Relaxed structures: SrAl4O7

In SrAl4O7, one Sr atom in 4 was replaced by In or Lu. All runs used one cell of 48 atoms, in which the atoms and the lattice relaxed.

SrAl4O7 (C2/c), relaxed in r2SCAN+rVV10:
{"group": "C2/c", "cell": {"a": 13.018, "b": 9.006, "c": 5.536, "beta": 106.13}, "sites": [["Al", "8f", 0.1215, 0.4404, 0.7652], ["Al", "8f", 0.1683, 0.087, 0.7938], ["O", "4e", 0, 0.4743, 0.25], ["O", "8f", 0.1187, 0.0385, 0.0455], ["O", "8f", 0.1249, 0.2593, 0.6683], ["O", "8f", 0.1902, 0.4438, 0.0973], ["Sr", "4e", 0, 0.1897, 0.25]]}

In substituting for Sr in SrAl4O7 (C2/c), 1 in 4, spin-polarized, relaxed in r2SCAN:
{"group": "C2", "cell": {"a": 14.557, "b": 9.007, "c": 11.067, "beta": 120.84}, "sites": [["Al", "4c", 0.121, 0.5615, 0.8661], ["Al", "4c", 0.1219, 0.4406, 0.6163], ["Al", "4c", 0.122, 0.4397, 0.1159], ["Al", "4c", 0.1222, 0.5594, 0.3659], ["Al", "4c", 0.1665, 0.086, 0.1422], ["Al", "4c", 0.1669, 0.9119, 0.3924], ["Al", "4c", 0.1674, 0.9151, 0.8952], ["Al", "4c", 0.1676, 0.0855, 0.6438], ["In", "2a", 0, 0.8006, 0], ["O", "2a", 0, 0.527, 0], ["O", "2b", 0, 0.5244, 0.5], ["O", "4c", 0, 0.4757, 0.2501], ["O", "4c", 0.1167, 0.9559, 0.2141], ["O", "4c", 0.1182, 0.0384, 0.4676], ["O", "4c", 0.1189, 0.9588, 0.7188], ["O", "4c", 0.1211, 0.7442, 0.9174], ["O", "4c", 0.1217, 0.0486, 0.9667], ["O", "4c", 0.1236, 0.2577, 0.165], ["O", "4c", 0.1252, 0.2581, 0.6646], ["O", "4c", 0.1252, 0.7407, 0.4161], ["O", "4c", 0.1904, 0.4448, 0.0182], ["O", "4c", 0.1907, 0.5569, 0.7696], ["O", "4c", 0.1914, 0.5524, 0.2699], ["O", "4c", 0.1917, 0.4458, 0.5205], ["Sr", "2b", 0, 0.8086, 0.5], ["Sr", "4c", 0.0004, 0.1919, 0.7492]]}

In substituting for Sr in SrAl4O7 (C2/c), 1 in 4, spin-polarized, relaxed in PBEsol:
{"group": "C2", "cell": {"a": 14.503, "b": 9.022, "c": 11.056, "beta": 120.46}, "sites": [["Al", "4c", 0.1198, 0.5609, 0.8689], ["Al", "4c", 0.1208, 0.4412, 0.619], ["Al", "4c", 0.1212, 0.4398, 0.1187], ["Al", "4c", 0.1212, 0.5589, 0.3686], ["Al", "4c", 0.1662, 0.0862, 0.1409], ["Al", "4c", 0.1666, 0.9114, 0.3912], ["Al", "4c", 0.1669, 0.9151, 0.8939], ["Al", "4c", 0.1672, 0.0858, 0.6425], ["In", "2a", 0, 0.8043, 0], ["O", "2a", 0, 0.5287, 0], ["O", "2b", 0, 0.528, 0.5], ["O", "4c", 0, 0.4723, 0.2503], ["O", "4c", 0.1157, 0.9546, 0.2122], ["O", "4c", 0.1171, 0.0395, 0.4657], ["O", "4c", 0.1178, 0.9577, 0.7169], ["O", "4c", 0.1198, 0.745, 0.9182], ["O", "4c", 0.1208, 0.0503, 0.9646], ["O", "4c", 0.1228, 0.2568, 0.1666], ["O", "4c", 0.1237, 0.2575, 0.6651], ["O", "4c", 0.1238, 0.7413, 0.417], ["O", "4c", 0.1905, 0.4444, 0.0207], ["O", "4c", 0.1907, 0.5571, 0.7722], ["O", "4c", 0.1915, 0.5527, 0.2723], ["O", "4c", 0.1918, 0.4457, 0.5231], ["Sr", "2b", 0, 0.8111, 0.5], ["Sr", "4c", 0.0003, 0.1897, 0.7489]]}

In substituting for Sr in SrAl4O7 (C2/c), 1 in 4, spin-polarized, relaxed in r2SCAN+rVV10:
{"group": "C2", "cell": {"a": 14.525, "b": 8.984, "c": 11.041, "beta": 120.92}, "sites": [["Al", "4c", 0.1211, 0.5615, 0.8663], ["Al", "4c", 0.122, 0.4408, 0.6166], ["Al", "4c", 0.122, 0.4399, 0.116], ["Al", "4c", 0.1223, 0.5592, 0.3661], ["Al", "4c", 0.1662, 0.0862, 0.142], ["Al", "4c", 0.1666, 0.9116, 0.3921], ["Al", "4c", 0.1672, 0.9149, 0.8951], ["Al", "4c", 0.1674, 0.0856, 0.6436], ["In", "2a", 0, 0.7999, 0], ["O", "2a", 0, 0.528, 0], ["O", "2b", 0, 0.5251, 0.5], ["O", "4c", 0.0001, 0.4751, 0.7499], ["O", "4c", 0.1163, 0.955, 0.2133], ["O", "4c", 0.1179, 0.0391, 0.467], ["O", "4c", 0.1187, 0.9579, 0.7183], ["O", "4c", 0.1209, 0.7441, 0.9184], ["O", "4c", 0.1217, 0.0496, 0.9661], ["O", "4c", 0.1234, 0.2579, 0.1657], ["O", "4c", 0.1252, 0.2583, 0.6655], ["O", "4c", 0.1252, 0.7404, 0.4171], ["O", "4c", 0.1903, 0.4437, 0.0181], ["O", "4c", 0.1907, 0.5581, 0.7695], ["O", "4c", 0.1914, 0.5534, 0.2698], ["O", "4c", 0.1917, 0.4448, 0.5205], ["Sr", "2b", 0, 0.8082, 0.5], ["Sr", "4c", 0.0004, 0.1924, 0.7491]]}

Lu substituting for Sr in SrAl4O7 (C2/c), 1 in 4, relaxed in r2SCAN:
{"group": "C2", "cell": {"a": 14.437, "b": 8.999, "c": 11.027, "beta": 120.26}, "sites": [["Al", "4c", 0.1168, 0.5625, 0.8676], ["Al", "4c", 0.1201, 0.4434, 0.1163], ["Al", "4c", 0.1209, 0.4423, 0.6194], ["Al", "4c", 0.1227, 0.5576, 0.3692], ["Al", "4c", 0.1659, 0.9112, 0.8956], ["Al", "4c", 0.1663, 0.9101, 0.3914], ["Al", "4c", 0.1671, 0.0858, 0.6436], ["Al", "4c", 0.1677, 0.087, 0.1445], ["Lu", "2a", 0, 0.8281, 0], ["O", "2a", 0, 0.5408, 0], ["O", "2b", 0, 0.5266, 0.5], ["O", "4c", 0.0014, 0.4718, 0.2507], ["O", "4c", 0.1086, 0.0277, 0.97], ["O", "4c", 0.1096, 0.7455, 0.9169], ["O", "4c", 0.1146, 0.948, 0.2094], ["O", "4c", 0.1171, 0.9615, 0.7212], ["O", "4c", 0.1173, 0.0375, 0.4671], ["O", "4c", 0.1208, 0.2584, 0.1606], ["O", "4c", 0.1239, 0.7399, 0.4157], ["O", "4c", 0.1249, 0.2587, 0.6656], ["O", "4c", 0.1901, 0.5603, 0.7732], ["O", "4c", 0.192, 0.5517, 0.2718], ["O", "4c", 0.1922, 0.4482, 0.0199], ["O", "4c", 0.1933, 0.4478, 0.5254], ["Sr", "2b", 0, 0.8105, 0.5], ["Sr", "4c", 0.0011, 0.1902, 0.7489]]}

Lu substituting for Sr in SrAl4O7 (C2/c), 1 in 4, relaxed in PBEsol:
{"group": "C2", "cell": {"a": 14.382, "b": 9.019, "c": 10.997, "beta": 119.77}, "sites": [["Al", "4c", 0.1149, 0.562, 0.8713], ["Al", "4c", 0.1191, 0.4426, 0.1201], ["Al", "4c", 0.1194, 0.4429, 0.6229], ["Al", "4c", 0.1215, 0.5574, 0.3726], ["Al", "4c", 0.1659, 0.9108, 0.8944], ["Al", "4c", 0.1664, 0.9098, 0.3901], ["Al", "4c", 0.1671, 0.0863, 0.6423], ["Al", "4c", 0.1684, 0.0873, 0.1436], ["Lu", "2a", 0, 0.8324, 0], ["O", "2a", 0, 0.5407, 0], ["O", "2b", 0, 0.53, 0.5], ["O", "4c", 0.0015, 0.4687, 0.251], ["O", "4c", 0.1077, 0.0293, 0.968], ["O", "4c", 0.1086, 0.7466, 0.9188], ["O", "4c", 0.1143, 0.9467, 0.2074], ["O", "4c", 0.1161, 0.9604, 0.7191], ["O", "4c", 0.1165, 0.039, 0.465], ["O", "4c", 0.1209, 0.2569, 0.1639], ["O", "4c", 0.1229, 0.7409, 0.4169], ["O", "4c", 0.124, 0.2581, 0.6672], ["O", "4c", 0.1893, 0.5611, 0.7762], ["O", "4c", 0.1919, 0.5522, 0.2745], ["O", "4c", 0.192, 0.4473, 0.0227], ["O", "4c", 0.1931, 0.4479, 0.5286], ["Sr", "2b", 0, 0.8136, 0.5], ["Sr", "4c", 0.0011, 0.1873, 0.7489]]}

Lu substituting for Sr in SrAl4O7 (C2/c), 1 in 4, relaxed in r2SCAN+rVV10:
{"group": "C2", "cell": {"a": 14.409, "b": 8.976, "c": 11.005, "beta": 120.35}, "sites": [["Al", "4c", 0.117, 0.5624, 0.8676], ["Al", "4c", 0.12, 0.4438, 0.1162], ["Al", "4c", 0.121, 0.4425, 0.6196], ["Al", "4c", 0.1227, 0.5573, 0.3694], ["Al", "4c", 0.1658, 0.911, 0.8955], ["Al", "4c", 0.1661, 0.9098, 0.3912], ["Al", "4c", 0.167, 0.086, 0.6434], ["Al", "4c", 0.1673, 0.0872, 0.1442], ["Lu", "2a", 0, 0.8265, 0], ["O", "2a", 0, 0.5426, 0], ["O", "2b", 0, 0.5273, 0.5], ["O", "4c", 0.0013, 0.4712, 0.2505], ["O", "4c", 0.1084, 0.0282, 0.9693], ["O", "4c", 0.1097, 0.7452, 0.9173], ["O", "4c", 0.1144, 0.9472, 0.2089], ["O", "4c", 0.1169, 0.9609, 0.7206], ["O", "4c", 0.117, 0.0381, 0.4665], ["O", "4c", 0.1203, 0.2586, 0.1606], ["O", "4c", 0.1238, 0.7396, 0.4164], ["O", "4c", 0.125, 0.259, 0.6665], ["O", "4c", 0.1901, 0.5614, 0.773], ["O", "4c", 0.1919, 0.5527, 0.2716], ["O", "4c", 0.1921, 0.4475, 0.0198], ["O", "4c", 0.1932, 0.4467, 0.5253], ["Sr", "2b", 0, 0.8104, 0.5], ["Sr", "4c", 0.0013, 0.1903, 0.7493]]}
